AlB3N2As2 (P3m1)

AlB3N2As2 was modelled from AlB3N2P2 (P3m1; itself made from BN by substitution) by replacing P by As.

The geometry is from PBEsol (Quantum ESPRESSO, 40 Ry cutoff) under symmetry constraints. Values from the machine-learned potential SevenNet-0 follow a separate relaxation.

Computing times, on virtual CPUs of a shared server
Method | k-points | One run
PBEsol (Quantum ESPRESSO) | 14×14×4 | 2.8 min on 1 CPU
r2SCAN (VASP) | 14×14×4 | not given
SevenNet-0 | n/a | under 1 s on 1 CPU
One run is the wall time to compute the 8-atom cell from scratch, at fixed geometry with those k-points, plus any analysis of its bands, orbitals and charges, which differs between methods.

A machine-learned potential finds that this structure, once disturbed, distorts and gains at least 200 meV per atom.

The crystal is trigonal (P3m1). Its primitive cell in extended XYZ format, in Å:
8
Lattice="3.1365 0 0 -1.5683 2.7163 0 0 0 10.2882" pbc="T T T"
B 0 0 5.124
B 1.568 0.905 2.228
B 1.568 0.905 7.966
N 1.568 0.905 0.655
N 0 0 8.435
Al 0 0 0.06
As 0 0 3.077
As 1.568 0.905 5.892

Al has 4 N at 1.91 Å.

Property | PBEsol | SevenNet-0
Formation energy (eV/atom) | −0.243 | −0.213
Volume per atom (Å³) | 10.96 | 11.11

It has no band gap in PBEsol.

At 0 K, SevenNet-0 finds it unstable against strain.